Relaxed structures: Ga4TeSe3

One point defect at a time was put into Ga4TeSe3: Se vacancy (site 1 of 3); Se vacancy (site 2 of 3); Ga interstitial. The perfect cell has 32 atoms. Its lattice was held, and the atoms relaxed.

A neutral Se vacancy (site 1 of 3) in Ga4TeSe3 (P3m1), 32-atom cell, relaxed in PBE+D3(BJ) (GPAW):
{"group": "P3m1", "cell": {"a": 7.723, "c": 15.991}, "sites": [["Ga", "1a", 0, 0, 0.416], ["Ga", "1a", 0, 0, 0.569], ["Ga", "1c", "2/3", "1/3", 0.0841], ["Ga", "1c", "2/3", "1/3", 0.9306], ["Ga", "3d", 0.155, 0.3101, 0.0837], ["Ga", "3d", 0.1642, 0.3284, 0.928], ["Ga", "3d", 0.5007, 0.0013, 0.4141], ["Ga", "3d", 0.5008, 0.0015, 0.5672], ["Se", "1a", 0, 0, 0.8521], ["Se", "1b", "1/3", "2/3", 0.3438], ["Se", "3d", 0.0024, 0.5012, 0.1521], ["Se", "3d", 0.331, 0.1655, 0.3423], ["Se", "3d", 0.5003, 0.0005, 0.8581], ["Te", "1b", "1/3", "2/3", 0.6527], ["Te", "3d", 0.3345, 0.1672, 0.6545]]}

A neutral Se vacancy (site 2 of 3) in Ga4TeSe3 (P3m1), 32-atom cell, relaxed in PBE+D3(BJ) (GPAW):
{"group": "P3m1", "cell": {"a": 7.723, "c": 15.991}, "sites": [["Ga", "1a", 0, 0, 0.0759], ["Ga", "1a", 0, 0, 0.9224], ["Ga", "1b", "1/3", "2/3", 0.417], ["Ga", "1b", "1/3", "2/3", 0.5699], ["Ga", "3d", 0.0057, 0.5029, 0.0787], ["Ga", "3d", 0.0253, 0.5127, 0.9228], ["Ga", "3d", 0.3308, 0.1654, 0.5723], ["Ga", "3d", 0.3314, 0.1657, 0.4191], ["Se", "1b", "1/3", "2/3", 0.1548], ["Se", "1c", "2/3", "1/3", 0.3484], ["Se", "3d", 0.1661, 0.3322, 0.346], ["Se", "3d", 0.333, 0.1665, 0.1479], ["Se", "3d", 0.3358, 0.1679, 0.8543], ["Te", "1c", "2/3", "1/3", 0.6564], ["Te", "3d", 0.1682, 0.3365, 0.6589]]}

A neutral Ga interstitial in Ga4TeSe3 (P3m1), 32-atom cell, relaxed in PBE+D3(BJ) (GPAW) (doubtful: the cells may differ in a second way, such as a distortion that only some of them made, so their differences needn't come from the stated change):
{"group": "P3m1", "cell": {"a": 7.723, "c": 15.991}, "sites": [["Ga", "1a", 0, 0, 0.4092], ["Ga", "1a", 0, 0, 0.561], ["Ga", "1a", 0, 0, 0.7643], ["Ga", "1b", "1/3", "2/3", 0.0955], ["Ga", "1b", "1/3", "2/3", 0.9432], ["Ga", "3d", 0.0063, 0.5032, 0.4105], ["Ga", "3d", 0.0184, 0.5092, 0.5636], ["Ga", "3d", 0.3362, 0.1681, 0.0903], ["Ga", "3d", 0.3409, 0.1705, 0.937], ["Se", "1b", "1/3", "2/3", 0.3353], ["Se", "1c", "2/3", "1/3", 0.1628], ["Se", "1c", "2/3", "1/3", 0.8598], ["Se", "3d", 0.1652, 0.3304, 0.1615], ["Se", "3d", 0.1694, 0.3387, 0.8679], ["Se", "3d", 0.3358, 0.1679, 0.3419], ["Te", "1b", "1/3", "2/3", 0.6627], ["Te", "3d", 0.3392, 0.1696, 0.6478]]}
